Relaxed structures: La12AlSn3

In La12AlSn3, every La atom was replaced by Sc or Y. Each began in the structure of La12AlSn3, and the atoms and the lattice relaxed within its symmetry.

La12AlSn3 (P4/mmm), relaxed in PBEsol (VASP):
{"group": "P4/mmm", "cell": {"a": 4.927, "c": 19.788}, "sites": [["Al", "1c", 0.5, 0.5, 0], ["La", "1a", 0, 0, 0], ["La", "1b", 0, 0, 0.5], ["La", "2g", 0, 0, 0.2481], ["La", "4i", 0, 0.5, 0.1231], ["La", "4i", 0, 0.5, 0.3746], ["Sn", "1d", 0.5, 0.5, 0.5], ["Sn", "2h", 0.5, 0.5, 0.2488]]}

La12AlSn3 (P4/mmm), relaxed in BEEF-vdW (VASP):
{"group": "P4/mmm", "cell": {"a": 5.052, "c": 20.242}, "sites": [["Al", "1c", 0.5, 0.5, 0], ["La", "1a", 0, 0, 0], ["La", "1b", 0, 0, 0.5], ["La", "2g", 0, 0, 0.2495], ["La", "4i", 0, 0.5, 0.1236], ["La", "4i", 0, 0.5, 0.3749], ["Sn", "1d", 0.5, 0.5, 0.5], ["Sn", "2h", 0.5, 0.5, 0.2493]]}

Sc12AlSn3 (P4/mmm), relaxed in PBEsol (VASP):
{"group": "P4/mmm", "cell": {"a": 4.425, "c": 17.742}, "sites": [["Al", "1c", 0.5, 0.5, 0], ["Sc", "1a", 0, 0, 0], ["Sc", "1b", 0, 0, 0.5], ["Sc", "2g", 0, 0, 0.248], ["Sc", "4i", 0, 0.5, 0.1212], ["Sc", "4i", 0, 0.5, 0.374], ["Sn", "1d", 0.5, 0.5, 0.5], ["Sn", "2h", 0.5, 0.5, 0.2479]]}

Sc12AlSn3 (P4/mmm), relaxed in BEEF-vdW (VASP):
{"group": "P4/mmm", "cell": {"a": 4.48, "c": 17.976}, "sites": [["Al", "1c", 0.5, 0.5, 0], ["Sc", "1a", 0, 0, 0], ["Sc", "1b", 0, 0, 0.5], ["Sc", "2g", 0, 0, 0.2473], ["Sc", "4i", 0, 0.5, 0.12], ["Sc", "4i", 0, 0.5, 0.3736], ["Sn", "1d", 0.5, 0.5, 0.5], ["Sn", "2h", 0.5, 0.5, 0.2474]]}

Y12AlSn3 (P4/mmm), relaxed in PBEsol (VASP):
{"group": "P4/mmm", "cell": {"a": 4.743, "c": 18.955}, "sites": [["Al", "1c", 0.5, 0.5, 0], ["Sn", "1d", 0.5, 0.5, 0.5], ["Sn", "2h", 0.5, 0.5, 0.2486], ["Y", "1a", 0, 0, 0], ["Y", "1b", 0, 0, 0.5], ["Y", "2g", 0, 0, 0.249], ["Y", "4i", 0, 0.5, 0.1229], ["Y", "4i", 0, 0.5, 0.3746]]}

Y12AlSn3 (P4/mmm), relaxed in BEEF-vdW (VASP):
{"group": "P4/mmm", "cell": {"a": 4.819, "c": 19.261}, "sites": [["Al", "1c", 0.5, 0.5, 0], ["Sn", "1d", 0.5, 0.5, 0.5], ["Sn", "2h", 0.5, 0.5, 0.2483], ["Y", "1a", 0, 0, 0], ["Y", "1b", 0, 0, 0.5], ["Y", "2g", 0, 0, 0.2484], ["Y", "4i", 0, 0.5, 0.122], ["Y", "4i", 0, 0.5, 0.3743]]}

Y12AlSn3 (P4/mmm), held on the lattice of La12AlSn3, relaxed in r2SCAN (VASP):
{"group": "P4/mmm", "cell": {"a": 5.03, "c": 20.148}, "sites": [["Al", "1c", 0.5, 0.5, 0], ["Sn", "1d", 0.5, 0.5, 0.5], ["Sn", "2h", 0.5, 0.5, 0.2494], ["Y", "1a", 0, 0, 0], ["Y", "1b", 0, 0, 0.5], ["Y", "2g", 0, 0, 0.2488], ["Y", "4i", 0, 0.5, 0.1218], ["Y", "4i", 0, 0.5, 0.3743]]}

Y12AlSn3 (P4/mmm), held on the lattice of La12AlSn3, relaxed in PBEsol (VASP):
{"group": "P4/mmm", "cell": {"a": 4.927, "c": 19.788}, "sites": [["Al", "1c", 0.5, 0.5, 0], ["Sn", "1d", 0.5, 0.5, 0.5], ["Sn", "2h", 0.5, 0.5, 0.249], ["Y", "1a", 0, 0, 0], ["Y", "1b", 0, 0, 0.5], ["Y", "2g", 0, 0, 0.2492], ["Y", "4i", 0, 0.5, 0.1231], ["Y", "4i", 0, 0.5, 0.3746]]}

Y12AlSn3 (P4/mmm), held on the lattice of La12AlSn3, relaxed in BEEF-vdW (VASP):
{"group": "P4/mmm", "cell": {"a": 5.052, "c": 20.242}, "sites": [["Al", "1c", 0.5, 0.5, 0], ["Sn", "1d", 0.5, 0.5, 0.5], ["Sn", "2h", 0.5, 0.5, 0.2485], ["Y", "1a", 0, 0, 0], ["Y", "1b", 0, 0, 0.5], ["Y", "2g", 0, 0, 0.2482], ["Y", "4i", 0, 0.5, 0.1213], ["Y", "4i", 0, 0.5, 0.374]]}
